Relaxed structures from a DFT study of Hf on Si's site in Si3N4 (P31c)

They can include metastable forms and reference structures, such as a clean host or a free molecule. Learned potentials proposed many of the starting structures, and made any amorphous part.

A periodic cell (HfN48Si35, charge -2), relaxed in r2SCAN:
84
Lattice="3.8763 -6.7139 5.6197 -7.7525 0 5.6197 -3.8763 -6.7139 -5.6197" pbc="T T T"
N -3.909 -6.692 -4.01
N -2.78 -8.758 -2.644
N -6.381 -6.677 -2.581
N -2.614 -4.614 -2.578
N -5.104 -9.316 -1.295
N -8.862 -6.355 -1.258
N -1.041 -6.381 -1.263
N -1.152 -2.723 -1.267
Si -3.621 -8.397 -1.181
N -3.931 -6.669 -1.183
Si -5.553 -6.11 -1.162
Si -2.586 -5.592 -1.156
N -5.627 -4.375 -1.207
Hf -1.356 -10.202 -0.241
Si -6.224 -9.591 0.003
Si -8.033 -7.225 -0.025
Si -0.211 -7.232 0.005
Si -5.243 -3.249 0.025
Si -2.322 -2.898 0.002
N -2.766 -8.721 0.223
N -6.368 -6.723 0.226
N -2.699 -4.577 0.23
N -5.579 -9.016 1.53
N -8.815 -7.014 1.529
N -1.047 -7.013 1.53
N -5.037 -4.084 1.537
N -1.739 -2.281 1.525
Si -10.36 -7.82 1.594
Si -2.588 -7.82 1.628
Si -5.532 -7.286 1.64
Si -1.668 -0.533 1.641
Si 0.313 -11.722 1.676
N -1.148 -10.881 1.697
N -3.912 -6.689 1.684
Si -3.586 -5.01 1.654
N -0.088 -4.473 2.406
N -3.831 -11.16 2.483
N -7.748 -4.5 2.477
Si -4.17 -12.825 2.85
Si -5.182 -10.149 2.791
Si -8.003 -6.18 2.811
Si -0.247 -6.144 2.807
Si -6.173 -3.861 2.806
Si -9.099 -3.469 2.793
Si -1.398 -3.427 2.795
N -6.359 -11.36 2.931
Si -2.287 -10.515 2.86
N -2.653 -8.816 3.041
N 1.361 -6.766 3.031
N -6.35 -6.697 3.039
N -2.682 -4.583 3.041
Si 1.457 -3.79 2.958
N -6.522 -2.195 3.013
N -8.47 -11.597 4.108
N -4.991 -9.35 4.343
Si -6.72 -12.246 4.416
N -1.056 -6.372 4.351
Si 2.364 -6.339 4.378
N -5.568 -4.406 4.351
Si -3.552 -8.403 4.458
N -3.891 -6.711 4.474
Si -5.519 -6.133 4.465
Si -2.596 -5.564 4.473
Si -7.39 -1.884 4.475
N -7.624 -8.832 5.197
N -0.012 -8.933 5.304
N -3.911 -2.215 5.327
Si -6.15 -9.594 5.617
Si -0.235 -7.232 5.62
Si -5.214 -3.309 5.68
N 1.41 -6.698 5.803
N -2.756 -4.556 5.844
N -6.528 -11.262 5.887
N -2.633 -8.795 5.857
N -6.329 -6.659 5.875
N -6.511 -2.209 5.878
N -5.543 -9.022 7.156
N -1.038 -7.001 7.158
N -5.088 -4.066 7.224
Si -2.568 -7.821 7.295
Si -5.519 -7.284 7.265
N -3.892 -6.706 7.308
Si -3.633 -4.977 7.343
N -3.817 -6.995 10.128

A periodic cell (HfN48Si35, charge -3, atomic moments summing to 0.6 μB), relaxed in r2SCAN:
84
Lattice="3.8763 -6.7139 5.6197 -7.7525 0 5.6197 -3.8763 -6.7139 -5.6197" pbc="T T T"
N -3.925 -6.707 -3.962
N -2.788 -8.803 -2.617
N -6.425 -6.663 -2.579
N -2.611 -4.632 -2.572
N -5.11 -9.342 -1.262
N -1.173 -2.7 -1.255
Si -3.634 -8.407 -1.162
N -3.942 -6.686 -1.161
N -8.831 -6.375 -1.219
N -1.045 -6.383 -1.246
Si -5.581 -6.126 -1.175
N -5.606 -4.386 -1.212
Si -2.596 -5.598 -1.142
Hf -1.309 -10.287 -0.365
Si -6.247 -9.633 0.032
Si -8.024 -7.244 0.004
Si -0.201 -7.246 0.008
Si -5.255 -3.263 0.032
Si -2.341 -2.884 0.015
N -2.719 -8.773 0.206
N -6.369 -6.725 0.243
N -2.711 -4.579 0.244
N -1.036 -7.039 1.534
N -5.056 -4.09 1.549
N -5.595 -9.026 1.552
Si -10.375 -7.838 1.619
Si -2.573 -7.847 1.616
N -8.822 -7.032 1.558
N -1.767 -2.295 1.554
Si 0.318 -11.738 1.669
N -1.072 -10.8 1.672
Si -5.535 -7.292 1.652
N -3.907 -6.713 1.675
Si -3.597 -5.02 1.67
Si -1.709 -0.537 1.657
N -3.724 -11.121 2.427
N -0.143 -4.481 2.396
N -7.765 -4.494 2.481
Si -4.276 -12.734 2.816
N -6.046 -11.578 2.832
Si -2.209 -10.495 2.846
Si -5.095 -10.161 2.768
Si -8.011 -6.176 2.826
Si -0.261 -6.149 2.823
Si -6.201 -3.834 2.813
Si -9.116 -3.459 2.814
Si -1.432 -3.435 2.818
Si 1.427 -3.841 2.868
N -6.353 -6.69 3.047
N 1.377 -6.679 3.044
N -6.567 -2.166 3.026
N -2.629 -8.807 3.051
N -2.712 -4.59 3.07
N -8.166 -11.479 3.708
N -4.972 -9.377 4.336
N -5.588 -4.399 4.334
Si -6.613 -12.264 4.39
N -1.07 -6.378 4.366
Si 2.342 -6.066 4.417
Si -3.547 -8.404 4.458
N -3.904 -6.72 4.479
Si -5.523 -6.125 4.478
Si -2.614 -5.562 4.526
Si -7.449 -1.79 4.48
N -7.595 -8.826 5.164
N -0.036 -8.957 5.29
N -3.916 -2.221 5.336
Si -6.146 -9.589 5.611
Si -0.233 -7.253 5.627
Si -5.245 -3.292 5.643
N 1.399 -6.776 5.811
N -6.56 -11.26 5.86
N -2.653 -8.819 5.864
N -6.333 -6.654 5.884
N -2.807 -4.565 5.891
N -6.53 -2.162 5.854
N -5.161 -4.081 7.137
N -5.574 -9.02 7.17
N -1.042 -7.043 7.151
Si -2.587 -7.811 7.287
Si -5.526 -7.269 7.295
N -3.906 -6.716 7.321
Si -3.714 -4.964 7.569
N -3.864 -6.886 10.176

A periodic cell (HfN48Si35), relaxed in HSE06:
84
Lattice="3.8763 -6.7139 5.6197 -7.7525 0 5.6197 -3.8763 -6.7139 -5.6197" pbc="T T T"
N -3.857 -6.753 -3.966
N -2.66 -8.897 -2.579
N -6.34 -6.688 -2.576
N -2.571 -4.608 -2.586
N -5.049 -9.335 -1.295
N -1.023 -6.37 -1.264
N -1.151 -2.628 -1.269
Si -3.6 -8.392 -1.184
N -3.889 -6.682 -1.189
N -8.8 -6.371 -1.249
N -5.63 -4.391 -1.188
Si -5.521 -6.118 -1.147
Si -2.556 -5.578 -1.149
Hf -1.288 -10.072 -0.069
Si -6.179 -9.589 0
Si -7.98 -7.251 0.009
Si -0.177 -7.177 0.005
Si -5.231 -3.255 0.036
Si -2.307 -2.882 0.006
N -2.755 -8.75 0.238
N -6.335 -6.74 0.234
N -2.682 -4.565 0.229
N -5.573 -9.018 1.541
N -8.78 -7.014 1.546
N -1.051 -7.024 1.514
N -1.686 -2.311 1.535
Si -2.594 -7.812 1.649
N -5.022 -4.068 1.552
Si 0.324 -11.77 1.716
N -1.142 -10.926 1.743
Si -10.293 -7.865 1.655
Si -5.517 -7.283 1.663
N -3.9 -6.684 1.681
Si -3.57 -4.998 1.658
Si -1.632 -0.576 1.652
N -0.038 -4.518 2.435
N -3.875 -11.185 2.506
N -7.733 -4.474 2.489
Si 1.53 -3.882 2.701
Si -4.105 -12.864 2.83
Si -5.221 -10.154 2.805
Si -7.972 -6.152 2.823
Si -0.242 -6.206 2.805
Si -6.171 -3.817 2.805
Si -1.354 -3.454 2.798
Si -9.07 -3.434 2.81
Si -2.319 -10.542 2.894
N -6.513 -11.304 3.025
N -2.658 -8.838 3.039
N 1.342 -6.877 3.009
N -2.632 -4.598 3.038
N -6.543 -2.137 3.032
N -6.333 -6.683 3.051
N 2.179 -4.619 4.083
N -4.976 -9.368 4.342
N -5.541 -4.384 4.317
Si -6.481 -12.304 4.444
N -1.031 -6.407 4.351
Si 2.216 -6.283 4.369
Si -3.541 -8.402 4.461
N -3.87 -6.706 4.473
Si -5.492 -6.109 4.461
Si -2.556 -5.582 4.461
Si -7.422 -1.727 4.465
N -7.574 -8.778 5.197
N -0.002 -8.949 5.321
N -3.865 -2.212 5.29
Si -6.129 -9.568 5.603
Si -0.232 -7.265 5.635
Si -5.197 -3.262 5.582
N -6.713 -11.233 5.807
N 1.424 -6.753 5.83
N -2.664 -4.563 5.84
N -6.484 -2.127 5.842
N -2.617 -8.794 5.854
N -6.307 -6.61 5.885
N -5.505 -9.042 7.128
N -5.033 -4.083 7.091
Si -5.505 -7.304 7.245
N -1.03 -7.004 7.17
Si -2.562 -7.817 7.281
N -3.883 -6.699 7.289
Si -3.572 -4.998 7.257
N -3.88 -6.758 10.074

A periodic cell (HfN48Si35, charge -1, net moment 1 μB), relaxed in HSE06:
84
Lattice="3.8763 -6.7139 5.6197 -7.7525 0 5.6197 -3.8763 -6.7139 -5.6197" pbc="T T T"
N -3.875 -6.751 -3.975
N -2.698 -8.886 -2.621
N -6.343 -6.698 -2.565
N -2.553 -4.648 -2.605
N -5.04 -9.347 -1.299
N -1.017 -6.382 -1.261
N -1.154 -2.643 -1.272
Si -3.573 -8.418 -1.171
N -3.884 -6.697 -1.184
N -8.791 -6.369 -1.249
Si -2.552 -5.592 -1.159
Si -5.516 -6.127 -1.142
N -5.668 -4.404 -1.143
Hf -1.206 -10.214 -0.06
Si -6.171 -9.588 -0.006
Si -7.975 -7.25 0.008
Si -0.18 -7.209 0.008
Si -5.24 -3.257 0.047
Si -2.316 -2.885 -0.001
N -2.731 -8.8 0.236
N -6.33 -6.749 0.241
N -2.687 -4.571 0.219
N -5.581 -9.024 1.544
N -8.781 -7.022 1.542
N -1.045 -7.038 1.519
N -1.704 -2.31 1.53
Si -10.311 -7.851 1.636
Si -2.584 -7.844 1.625
N -5.02 -4.072 1.558
Si 0.289 -11.768 1.695
Si -5.51 -7.29 1.667
N -3.892 -6.697 1.673
Si -3.567 -5.01 1.652
Si -1.645 -0.572 1.652
N -1.09 -10.839 1.877
N -0.063 -4.521 2.393
N -3.867 -11.179 2.517
N -7.731 -4.48 2.482
Si 1.5 -3.854 2.633
Si -4.099 -12.857 2.831
Si -5.216 -10.151 2.814
Si -7.978 -6.157 2.824
Si -0.227 -6.212 2.806
Si -6.175 -3.821 2.801
Si -1.361 -3.454 2.79
Si -9.079 -3.45 2.804
Si -2.316 -10.517 2.934
N -6.507 -11.303 3.025
N -2.645 -4.593 3.037
N -6.546 -2.141 3.025
N -2.671 -8.82 3.051
N 1.351 -6.871 3.056
N -6.331 -6.683 3.052
N 2.16 -4.582 3.97
N -4.97 -9.356 4.347
N -1.037 -6.399 4.35
N -5.549 -4.383 4.312
Si 2.246 -6.185 4.435
Si -7.436 -1.719 4.45
Si -6.474 -12.3 4.453
Si -3.544 -8.387 4.465
N -3.878 -6.694 4.48
Si -5.503 -6.109 4.474
Si -2.56 -5.576 4.459
N -7.559 -8.789 5.19
N -0.014 -8.952 5.319
N -3.857 -2.208 5.27
Si -6.122 -9.56 5.612
Si -0.238 -7.265 5.63
Si -5.196 -3.245 5.556
N -6.668 -11.225 5.815
N 1.4 -6.745 5.847
N -2.663 -4.559 5.841
N -6.485 -2.115 5.821
N -2.618 -8.783 5.86
N -6.31 -6.617 5.899
N -5.5 -9.033 7.142
N -5.033 -4.066 7.051
N -1.033 -6.999 7.173
Si -2.568 -7.805 7.285
Si -5.515 -7.294 7.284
N -3.887 -6.689 7.29
Si -3.581 -4.987 7.261
N -3.866 -6.755 10.058

A periodic cell (HfN48Si35, charge -2), relaxed in HSE06:
84
Lattice="3.8763 -6.7139 5.6197 -7.7525 0 5.6197 -3.8763 -6.7139 -5.6197" pbc="T T T"
N -3.784 -6.866 -4.008
Si -3.494 -5.183 -3.915
N -2.661 -8.902 -2.62
N -6.366 -6.736 -2.564
N -2.542 -4.617 -2.603
N -5.058 -9.309 -1.325
Si -3.619 -8.328 -1.273
N -3.912 -6.614 -1.28
N -8.781 -6.359 -1.262
N -1.013 -6.379 -1.267
N -5.625 -4.304 -1.268
N -1.153 -2.621 -1.266
Si -5.529 -6.023 -1.211
Si -2.548 -5.57 -1.157
Si -6.151 -9.566 -0.002
Si -7.937 -7.231 -0.012
Si -0.215 -7.2 0.042
Si -5.262 -3.247 0.01
Si -2.322 -2.862 0.014
N -2.791 -8.62 0.105
Hf -1.368 -10.082 0.224
N -6.304 -6.691 0.207
N -2.667 -4.555 0.22
N -5.576 -8.996 1.546
N -8.742 -7.03 1.534
N -1.063 -7.001 1.542
N -5.017 -4.077 1.532
N -1.697 -2.297 1.532
Si -10.235 -7.927 1.623
Si -5.467 -7.254 1.639
Si -3.557 -5.042 1.641
Si -2.52 -8.022 1.668
N -3.857 -6.711 1.68
Si -1.605 -0.532 1.654
N -1.179 -11.405 1.777
N -0.035 -4.502 2.447
N -3.847 -11.127 2.493
N -7.717 -4.469 2.493
Si -2.226 -10.343 2.699
Si -4.074 -12.801 2.817
Si -5.187 -10.118 2.829
Si -7.959 -6.155 2.822
Si -0.254 -6.187 2.811
Si 1.54 -3.878 2.771
Si -6.152 -3.809 2.794
Si -9.059 -3.433 2.812
Si -1.364 -3.444 2.785
N -6.49 -11.287 3.032
N 1.354 -6.826 3.02
N -6.319 -6.674 3.041
N -2.641 -4.593 3.033
N -6.533 -2.128 3.045
N -2.781 -8.73 3.203
N 2.116 -4.566 4.193
N -5.538 -4.373 4.317
Si -6.46 -12.291 4.449
N -5.047 -9.341 4.393
N -1.033 -6.382 4.37
Si 2.217 -6.226 4.395
Si -5.516 -6.094 4.47
Si -2.568 -5.57 4.462
Si -7.424 -1.714 4.467
Si -3.63 -8.362 4.575
N -3.906 -6.654 4.557
N -0.024 -8.935 5.329
N -7.633 -8.82 5.325
N -3.847 -2.206 5.297
Si -0.232 -7.253 5.642
Si -5.17 -3.271 5.589
Si -6.176 -9.593 5.651
N -6.636 -11.277 5.843
N 1.429 -6.789 5.82
N -2.661 -4.538 5.842
N -6.457 -2.151 5.806
N -2.645 -8.788 5.919
N -6.33 -6.621 5.885
N -5.028 -4.08 7.12
N -5.503 -9.025 7.152
N -1.031 -6.967 7.175
Si -2.551 -7.792 7.311
Si -5.512 -7.283 7.259
N -3.881 -6.681 7.315
Si -3.555 -4.98 7.271
N -3.874 -6.739 10.071

A periodic cell (HfN48Si35, charge -3, net moment 1 μB), relaxed in HSE06:
84
Lattice="3.8763 -6.7139 5.6197 -7.7525 0 5.6197 -3.8763 -6.7139 -5.6197" pbc="T T T"
Si -5.441 -6.973 -3.966
N -3.687 -6.84 -3.99
N -2.616 -8.902 -2.572
N -2.593 -4.581 -2.586
N -6.419 -6.836 -2.484
N -1.717 -11.298 -1.419
N -5.005 -9.319 -1.281
N -1.027 -6.35 -1.261
N -5.597 -4.338 -1.298
N -1.148 -2.61 -1.262
Si -3.553 -8.353 -1.195
N -3.898 -6.64 -1.222
N -8.801 -6.39 -1.249
Si -5.535 -6.066 -1.205
Si -2.567 -5.539 -1.149
Si -6.129 -9.568 0.009
Si -7.931 -7.245 -0.009
Si -0.22 -7.198 0.024
Si -5.265 -3.257 -0.025
Si -2.303 -2.789 0.052
N -2.719 -8.651 0.207
N -6.308 -6.684 0.231
N -2.664 -4.513 0.231
Hf -1.264 -10.135 0.286
N -1.066 -6.975 1.539
N -5.043 -4.058 1.522
N -1.665 -2.218 1.549
N -5.562 -8.99 1.559
N -8.693 -7.064 1.551
Si -3.56 -4.966 1.645
N -1.382 -11.844 1.702
Si 0.32 -11.817 1.7
Si -10.203 -7.93 1.654
Si -2.587 -7.847 1.682
Si -5.489 -7.246 1.655
N -3.886 -6.64 1.684
N -3.846 -11.163 2.513
N -7.745 -4.46 2.501
N -0.023 -4.474 2.462
Si -2.169 -10.438 2.64
Si -4.08 -12.84 2.841
Si -5.162 -10.13 2.839
Si -0.244 -6.158 2.807
Si -7.966 -6.149 2.829
Si 1.566 -3.877 2.801
Si -6.175 -3.803 2.792
Si -9.095 -3.416 2.821
Si -1.345 -3.375 2.777
N -6.48 -11.295 3.029
N 1.351 -6.815 2.992
N -2.631 -4.548 3.036
N -6.541 -2.125 3.034
N -2.822 -8.745 3.104
N -6.321 -6.654 3.052
N -5.535 -4.363 4.311
Si -6.467 -12.301 4.447
N -5.039 -9.344 4.396
N -1.042 -6.382 4.352
Si 2.214 -6.24 4.379
Si -3.617 -8.368 4.511
N -3.896 -6.648 4.533
Si -5.509 -6.084 4.473
Si -2.563 -5.551 4.453
Si -7.417 -1.714 4.478
N -7.623 -8.787 5.249
N -0.037 -8.949 5.316
N -3.827 -2.218 5.299
Si -0.241 -7.271 5.626
Si -5.159 -3.271 5.594
Si -6.198 -9.581 5.651
N 1.414 -6.868 5.748
N -6.639 -11.272 5.818
N -2.651 -4.539 5.846
N -6.439 -2.151 5.818
N -2.643 -8.785 5.871
N -6.333 -6.602 5.879
N -5.494 -9.014 7.142
N -5.018 -4.081 7.124
Si -5.512 -7.279 7.242
N -1.036 -6.98 7.166
Si -2.556 -7.802 7.284
N -3.88 -6.683 7.296
Si -3.546 -4.982 7.275
N -3.876 -6.748 10.063

A periodic cell (HfN48Si35, charge -4), relaxed in HSE06:
84
Lattice="3.8763 -6.7139 5.6197 -7.7525 0 5.6197 -3.8763 -6.7139 -5.6197" pbc="T T T"
N -3.944 -6.709 -3.979
N -2.806 -8.811 -2.645
N -6.44 -6.683 -2.568
N -2.607 -4.637 -2.581
N -5.109 -9.342 -1.255
N -1.185 -2.679 -1.254
Si -3.623 -8.413 -1.171
N -3.945 -6.69 -1.17
N -8.832 -6.38 -1.202
N -1.05 -6.378 -1.234
Si -5.592 -6.145 -1.176
N -5.624 -4.408 -1.211
Si -2.604 -5.594 -1.145
Hf -1.264 -10.289 -0.422
Si -6.252 -9.624 0.034
Si -8.035 -7.246 0.011
Si -0.194 -7.224 0.036
Si -5.278 -3.291 0.033
Si -2.35 -2.866 0.023
N -2.702 -8.766 0.188
N -2.714 -4.577 0.245
N -6.368 -6.748 0.251
Si 0.304 -11.733 1.648
N -5.595 -9.04 1.561
Si -2.568 -7.854 1.604
Si -10.388 -7.827 1.609
N -8.828 -7.031 1.569
N -1.041 -7.021 1.554
N -5.068 -4.109 1.552
N -1.764 -2.334 1.579
N -1.052 -10.766 1.668
Si -5.537 -7.304 1.665
N -3.909 -6.721 1.677
Si -3.595 -5.028 1.672
Si -1.722 -0.58 1.691
N -3.689 -11.133 2.408
N -0.131 -4.493 2.441
N -7.777 -4.495 2.489
Si -4.315 -12.731 2.811
N -5.92 -11.703 2.76
Si -2.19 -10.497 2.835
Si -5.075 -10.199 2.757
Si -8.021 -6.175 2.838
Si -6.217 -3.835 2.81
Si -1.421 -3.459 2.839
Si -9.119 -3.448 2.817
Si -0.25 -6.157 2.853
Si 1.463 -3.861 2.865
N -2.631 -8.809 3.045
N -6.596 -2.167 3.013
N -6.359 -6.685 3.056
N 1.39 -6.663 3.082
N -2.707 -4.61 3.078
N -7.949 -11.188 3.595
Si -6.623 -12.205 4.339
N -4.975 -9.398 4.325
N -5.59 -4.391 4.319
Si -3.558 -8.416 4.447
N -1.075 -6.402 4.387
N -3.912 -6.725 4.481
Si -5.53 -6.116 4.492
Si -2.615 -5.573 4.54
Si -7.471 -1.727 4.456
Si 2.269 -6.034 4.568
N -7.567 -8.782 5.215
N -0.064 -9.007 5.274
N -3.926 -2.224 5.349
Si -6.145 -9.574 5.621
Si -0.258 -7.32 5.638
Si -5.269 -3.286 5.634
N 1.38 -6.939 5.838
N -6.537 -2.123 5.823
N -6.559 -11.25 5.855
N -2.665 -8.829 5.857
N -6.332 -6.617 5.911
N -2.806 -4.552 5.886
N -5.212 -4.118 7.089
N -5.551 -9 7.175
N -1.038 -7.101 7.156
Si -2.605 -7.808 7.278
Si -5.519 -7.236 7.324
N -3.9 -6.686 7.31
Si -3.688 -4.915 7.567
N -3.892 -6.814 10.11

A periodic cell (HfN48Si35, charge +1, net moment 1 μB), relaxed in HSE06:
84
Lattice="3.8763 -6.7139 5.6197 -7.7525 0 5.6197 -3.8763 -6.7139 -5.6197" pbc="T T T"
N -3.859 -6.753 -3.864
N -2.648 -8.916 -2.575
N -6.358 -6.689 -2.571
N -2.561 -4.591 -2.582
N -5.052 -9.347 -1.305
N -3.885 -6.683 -1.265
N -1.007 -6.369 -1.273
N -1.147 -2.624 -1.266
Si -3.6 -8.44 -1.196
N -8.802 -6.371 -1.246
Si -5.562 -6.099 -1.153
Si -2.51 -5.553 -1.157
N -5.632 -4.385 -1.192
Hf -1.274 -10.076 -0.078
Si -6.182 -9.597 -0.004
Si -7.983 -7.259 0.002
Si -0.163 -7.172 0.003
Si -5.234 -3.246 0.035
Si -2.312 -2.875 -0.003
N -2.753 -8.736 0.226
N -6.334 -6.743 0.227
N -2.683 -4.565 0.22
N -5.575 -9.024 1.534
N -8.774 -7.014 1.547
N -1.045 -7.028 1.507
N -5.025 -4.061 1.548
N -1.687 -2.321 1.534
Si -2.585 -7.809 1.642
N -3.903 -6.679 1.607
Si -3.575 -4.985 1.649
Si 0.327 -11.728 1.73
Si -10.258 -7.886 1.673
Si -5.522 -7.295 1.654
Si -1.67 -0.598 1.669
N -1.148 -10.922 1.753
N -0.036 -4.527 2.431
N -3.883 -11.183 2.5
N -7.725 -4.468 2.483
Si 1.535 -3.906 2.694
Si -4.125 -12.856 2.827
Si -5.227 -10.152 2.808
Si -0.24 -6.214 2.806
Si -7.955 -6.144 2.814
Si -6.166 -3.81 2.808
Si -1.356 -3.473 2.789
Si -9.051 -3.419 2.806
Si -2.335 -10.532 2.893
N -6.514 -11.308 3.035
N -2.664 -8.829 3.029
N 1.346 -6.881 3.019
N -6.32 -6.68 3.042
N -2.637 -4.61 3.029
N -6.545 -2.13 3.042
N 2.184 -4.63 4.081
N -4.974 -9.367 4.342
N -1.031 -6.406 4.349
N -5.541 -4.38 4.318
Si 2.21 -6.288 4.384
Si -6.473 -12.296 4.459
Si -3.542 -8.403 4.459
N -3.871 -6.706 4.451
Si -5.49 -6.104 4.458
Si -2.554 -5.584 4.459
Si -7.419 -1.732 4.479
N -7.562 -8.771 5.191
N -0.005 -8.944 5.316
N -3.866 -2.218 5.288
Si -6.12 -9.562 5.604
Si -0.239 -7.263 5.634
Si -5.195 -3.267 5.585
N -6.708 -11.231 5.822
N 1.423 -6.757 5.845
N -2.666 -4.568 5.839
N -2.619 -8.788 5.854
N -6.295 -6.609 5.884
N -6.483 -2.124 5.857
N -5.501 -9.035 7.128
N -5.026 -4.089 7.09
N -1.034 -7.003 7.169
Si -2.561 -7.818 7.286
Si -5.503 -7.3 7.252
N -3.88 -6.7 7.312
Si -3.567 -4.999 7.262
N -3.877 -6.756 10.149

A periodic cell (HfN48Si35, charge +2), relaxed in HSE06:
84
Lattice="3.8763 -6.7139 5.6197 -7.7525 0 5.6197 -3.8763 -6.7139 -5.6197" pbc="T T T"
N -3.863 -6.671 -4.012
N -2.66 -8.839 -2.652
N -6.339 -6.674 -2.58
N -2.669 -4.525 -2.619
N -1.785 -11.231 -1.395
Si -3.502 -8.312 -1.253
N -1.179 -6.457 -1.331
N -8.776 -6.342 -1.27
N -1.149 -2.596 -1.258
N -4.86 -9.434 -1.206
N -3.921 -6.663 -1.2
Si -2.631 -5.518 -1.213
N -5.591 -4.388 -1.16
Si -5.542 -6.124 -1.141
Si -0.865 -7.555 -0.059
Si -6.16 -9.589 -0.008
Si -7.985 -7.261 -0.011
Si -2.28 -2.877 0.017
N -2.409 -8.615 0.121
Si -5.189 -3.243 0.079
N -6.34 -6.76 0.216
N -2.693 -4.55 0.21
Hf -2.757 -10.811 0.296
N -5.471 -9.028 1.503
N -8.78 -7.002 1.51
N -1.113 -6.975 1.545
N -1.667 -2.261 1.543
Si 0.283 -11.662 1.609
N -1.259 -10.887 1.627
Si -10.304 -7.806 1.594
Si -5.518 -7.282 1.636
N -5.025 -4.079 1.581
Si -1.613 -0.526 1.65
Si -2.603 -7.781 1.723
N -3.906 -6.684 1.661
Si -3.555 -4.985 1.657
N -3.817 -11.173 2.373
N 0.019 -4.48 2.393
N -7.748 -4.518 2.579
Si 1.579 -3.82 2.725
Si -4.104 -12.882 2.819
Si -5.205 -10.147 2.799
Si -7.994 -6.2 2.832
Si -0.206 -6.159 2.75
Si -6.181 -3.855 2.847
Si -9.067 -3.455 2.845
Si -1.293 -3.437 2.78
N -6.479 -11.296 2.999
Si -2.247 -10.518 2.969
N -2.639 -8.845 3.047
N 1.388 -6.813 2.967
N -6.35 -6.731 3.015
N -2.597 -4.559 3.023
N -6.525 -2.156 3.032
N -4.904 -9.424 4.337
N -0.973 -6.33 4.338
Si 2.26 -6.226 4.326
Si -6.457 -12.258 4.442
N -3.838 -6.706 4.432
Si -5.502 -6.204 4.416
Si -2.542 -5.563 4.434
N -5.563 -4.46 4.372
Si -7.41 -1.71 4.446
Si -3.518 -8.401 4.478
N 0.032 -8.918 5.338
N -3.845 -2.233 5.273
N -7.109 -8.253 5.354
Si -6.037 -9.582 5.637
Si -0.243 -7.25 5.618
Si -5.196 -3.283 5.591
N -6.277 -7.063 5.731
N -6.642 -11.182 5.781
N -2.575 -8.784 5.848
N 1.389 -6.563 5.848
N -2.621 -4.564 5.834
N -6.46 -2.104 5.811
N -5.007 -4.1 7.115
N -5.398 -9.091 7.161
Si -5.47 -7.382 7.248
N -1.03 -6.986 7.155
Si -3.542 -5.013 7.24
Si -2.552 -7.829 7.286
N -3.873 -6.706 7.263
N -3.859 -6.721 10.05

A periodic cell (HfN48Si35, charge +1, net moment 1 μB), relaxed in HSE06:
84
Lattice="3.8763 -6.7139 5.6197 -7.7525 0 5.6197 -3.8763 -6.7139 -5.6197" pbc="T T T"
N -3.861 -6.672 -4.017
N -2.649 -8.835 -2.653
N -6.343 -6.681 -2.586
N -2.677 -4.531 -2.624
N -1.699 -11.241 -1.445
N -1.172 -6.442 -1.325
N -8.781 -6.348 -1.269
N -1.144 -2.61 -1.256
N -4.859 -9.439 -1.191
Si -3.472 -8.344 -1.229
N -3.92 -6.68 -1.206
Si -5.535 -6.123 -1.155
Si -2.64 -5.527 -1.22
N -5.595 -4.386 -1.18
Si -6.153 -9.585 0.005
Si -0.886 -7.556 -0.05
Si -7.982 -7.259 -0.014
Si -2.279 -2.883 0.02
N -2.394 -8.578 0.137
Si -5.195 -3.252 0.062
Hf -2.854 -10.897 0.249
N -6.339 -6.751 0.211
N -2.697 -4.556 0.208
N -5.526 -9.012 1.532
N -8.774 -7.004 1.51
N -1.664 -2.268 1.546
Si 0.247 -11.649 1.603
N -1.274 -10.888 1.612
Si -10.304 -7.805 1.596
Si -5.526 -7.274 1.637
N -1.115 -6.959 1.559
N -5.025 -4.082 1.573
Si -1.611 -0.525 1.643
Si -2.604 -7.79 1.716
N -3.912 -6.682 1.671
Si -3.554 -4.99 1.657
N -3.842 -11.164 2.415
N 0.034 -4.474 2.409
N -7.752 -4.516 2.568
Si 1.608 -3.818 2.747
Si -4.103 -12.866 2.821
Si -5.21 -10.137 2.812
Si -7.997 -6.197 2.835
Si -0.194 -6.154 2.754
Si -6.183 -3.858 2.837
Si -9.078 -3.461 2.843
Si -1.28 -3.435 2.791
Si -2.256 -10.511 2.93
N -6.482 -11.296 3.003
N 1.388 -6.83 2.97
N -6.351 -6.714 3.019
N -2.592 -4.558 3.023
N -6.522 -2.16 3.029
N -2.643 -8.833 3.058
N -4.921 -9.4 4.349
Si 2.279 -6.208 4.315
Si -6.462 -12.258 4.446
N -3.833 -6.698 4.44
N -0.958 -6.316 4.352
Si -5.497 -6.198 4.419
Si -2.534 -5.558 4.437
N -5.562 -4.453 4.363
Si -7.407 -1.717 4.446
Si -3.521 -8.398 4.48
N 0.031 -8.928 5.335
N -3.84 -2.231 5.264
N -7.116 -8.235 5.367
Si -6.053 -9.575 5.642
Si -0.229 -7.258 5.62
Si -5.19 -3.279 5.584
N -6.267 -7.058 5.733
N -6.639 -11.181 5.784
N 1.403 -6.595 5.83
N -2.617 -4.562 5.838
N -6.457 -2.106 5.81
N -2.576 -8.786 5.851
N -5.007 -4.1 7.094
N -5.402 -9.091 7.164
N -1.022 -6.989 7.155
Si -3.545 -5.007 7.245
Si -2.546 -7.827 7.286
Si -5.469 -7.382 7.251
N -3.869 -6.705 7.266
N -3.847 -6.737 10.05
